Relaxed structures: Sc2S3

In Sc2S3, every S atom was replaced by Se or Te. Each began in the structure of Sc2S3, and the atoms and the lattice relaxed within its symmetry.

Sc2Se3 (R-3c), relaxed in PBEsol (VASP):
{"group": "R-3c", "cell": {"a": 6.673, "c": 18.357}, "sites": [["Sc", "12c", 0, 0, 0.1572], ["Se", "18e", 0, 0.3152, 0.75]]}

Sc2Se3 (R-3c), relaxed in LDA (GPAW):
{"group": "R-3c", "cell": {"a": 6.587, "c": 18.165}, "sites": [["Sc", "12c", 0, 0, 0.1575], ["Se", "18e", 0, 0.3165, 0.25]]}

Sc2Te3 (R-3c), relaxed in LDA (GPAW):
{"group": "R-3c", "cell": {"a": 7.051, "c": 19.575}, "sites": [["Sc", "12c", 0, 0, 0.1626], ["Te", "18e", 0, 0.3269, 0.75]]}

Sc2Se3 (R-3c), held on the lattice of Sc2S3, relaxed in r2SCAN (VASP):
{"group": "R-3c", "cell": {"a": 6.46, "c": 17.638}, "sites": [["Sc", "12c", 0, 0, 0.1574], ["Se", "18e", 0, 0.3204, 0.75]]}

Sc2Se3 (R-3c), held on the lattice of Sc2S3, relaxed in PBEsol (VASP):
{"group": "R-3c", "cell": {"a": 6.393, "c": 17.465}, "sites": [["Sc", "12c", 0, 0, 0.1589], ["Se", "18e", 0, 0.3238, 0.25]]}

Sc2Se3 (R-3c), held on the lattice of Sc2S3, relaxed in LDA (GPAW):
{"group": "R-3c", "cell": {"a": 6.32, "c": 17.299}, "sites": [["Sc", "12c", 0, 0, 0.1593], ["Se", "18e", 0, 0.325, 0.75]]}
